Relaxed structures: La2Hf2O5Se2

In La2Hf2O5Se2, every La atom was replaced by Sc or Lu. Each began in the structure of La2Hf2O5Se2, and the atoms and the lattice relaxed within its symmetry.

La2Hf2O5Se2 (I4/mmm), relaxed in r2SCAN (our DFT code):
{"group": "I4/mmm", "cell": {"a": 4.061, "c": 24.778}, "sites": [["Hf", "4e", 0, 0, 0.078], ["La", "4e", 0, 0, 0.336], ["O", "2a", 0, 0, 0], ["O", "8g", 0, 0.5, 0.0983], ["Se", "4e", 0, 0, 0.2037]]}

La2Hf2O5Se2 (I4/mmm), relaxed in LDA (VASP):
{"group": "I4/mmm", "cell": {"a": 4.005, "c": 24.227}, "sites": [["Hf", "4e", 0, 0, 0.0791], ["La", "4e", 0, 0, 0.3349], ["O", "2a", 0, 0, 0], ["O", "8g", 0, 0.5, 0.0997], ["Se", "4e", 0, 0, 0.2051]]}

La2Hf2O5Se2 (I4/mmm), relaxed in r2SCAN+D3(BJ) (our DFT code):
{"group": "I4/mmm", "cell": {"a": 4.051, "c": 24.662}, "sites": [["Hf", "4e", 0, 0, 0.0782], ["La", "4e", 0, 0, 0.3355], ["O", "2a", 0, 0, 0], ["O", "8g", 0, 0.5, 0.0986], ["Se", "4e", 0, 0, 0.2042]]}

Sc2Hf2O5Se2 (I4/mmm), unstable to distortion according to a learned potential, relaxed in PBEsol (our DFT code):
{"group": "I4/mmm", "cell": {"a": 3.826, "c": 23.686}, "sites": [["Hf", "4e", 0, 0, 0.0821], ["O", "2a", 0, 0, 0], ["O", "8g", 0, 0.5, 0.1094], ["Sc", "4e", 0, 0, 0.3311], ["Se", "4e", 0, 0, 0.2115]]}

Sc2Hf2O5Se2 (I4/mmm), unstable to distortion according to a learned potential, relaxed in r2SCAN+D3(BJ) (our DFT code):
{"group": "I4/mmm", "cell": {"a": 3.832, "c": 23.796}, "sites": [["Hf", "4e", 0, 0, 0.0817], ["O", "2a", 0, 0, 0], ["O", "8g", 0, 0.5, 0.1087], ["Sc", "4e", 0, 0, 0.3312], ["Se", "4e", 0, 0, 0.2107]]}

Lu2Hf2O5Se2 (I4/mmm), unstable to distortion according to a learned potential, relaxed in PBEsol (our DFT code):
{"group": "I4/mmm", "cell": {"a": 3.89, "c": 23.991}, "sites": [["Hf", "4e", 0, 0, 0.0809], ["Lu", "4e", 0, 0, 0.3324], ["O", "2a", 0, 0, 0], ["O", "8g", 0, 0.5, 0.1059], ["Se", "4e", 0, 0, 0.2086]]}

Lu2Hf2O5Se2 (I4/mmm), unstable to distortion according to a learned potential, relaxed in LDA (VASP):
{"group": "I4/mmm", "cell": {"a": 3.854, "c": 23.772}, "sites": [["Hf", "4e", 0, 0, 0.0811], ["Lu", "4e", 0, 0, 0.3325], ["O", "2a", 0, 0, 0], ["O", "8g", 0, 0.5, 0.1061], ["Se", "4e", 0, 0, 0.2088]]}

Lu2Hf2O5Se2 (I4/mmm), unstable to distortion according to a learned potential, relaxed in r2SCAN+D3(BJ) (our DFT code):
{"group": "I4/mmm", "cell": {"a": 3.894, "c": 24.113}, "sites": [["Hf", "4e", 0, 0, 0.0804], ["Lu", "4e", 0, 0, 0.3327], ["O", "2a", 0, 0, 0], ["O", "8g", 0, 0.5, 0.1052], ["Se", "4e", 0, 0, 0.2078]]}

Lu2Hf2O5Se2 (I4/mmm), held on the lattice of La2Hf2O5Se2, relaxed in r2SCAN (our DFT code):
{"group": "I4/mmm", "cell": {"a": 4.061, "c": 24.788}, "sites": [["Hf", "4e", 0, 0, 0.0791], ["Lu", "4e", 0, 0, 0.341], ["O", "2a", 0, 0, 0], ["O", "8g", 0, 0.5, 0.1], ["Se", "4e", 0, 0, 0.2008]]}

Lu2Hf2O5Se2 (I4/mmm), held on the lattice of La2Hf2O5Se2, relaxed in PBEsol (our DFT code):
{"group": "I4/mmm", "cell": {"a": 4.039, "c": 24.443}, "sites": [["Hf", "4e", 0, 0, 0.0805], ["Lu", "4e", 0, 0, 0.3372], ["O", "2a", 0, 0, 0], ["O", "8g", 0, 0.5, 0.1024], ["Se", "4e", 0, 0, 0.2047]]}

Lu2Hf2O5Se2 (I4/mmm), held on the lattice of La2Hf2O5Se2, relaxed in r2SCAN+D3(BJ) (our DFT code):
{"group": "I4/mmm", "cell": {"a": 4.051, "c": 24.662}, "sites": [["Hf", "4e", 0, 0, 0.0796], ["Lu", "4e", 0, 0, 0.3392], ["O", "2a", 0, 0, 0], ["O", "8g", 0, 0.5, 0.101], ["Se", "4e", 0, 0, 0.2025]]}
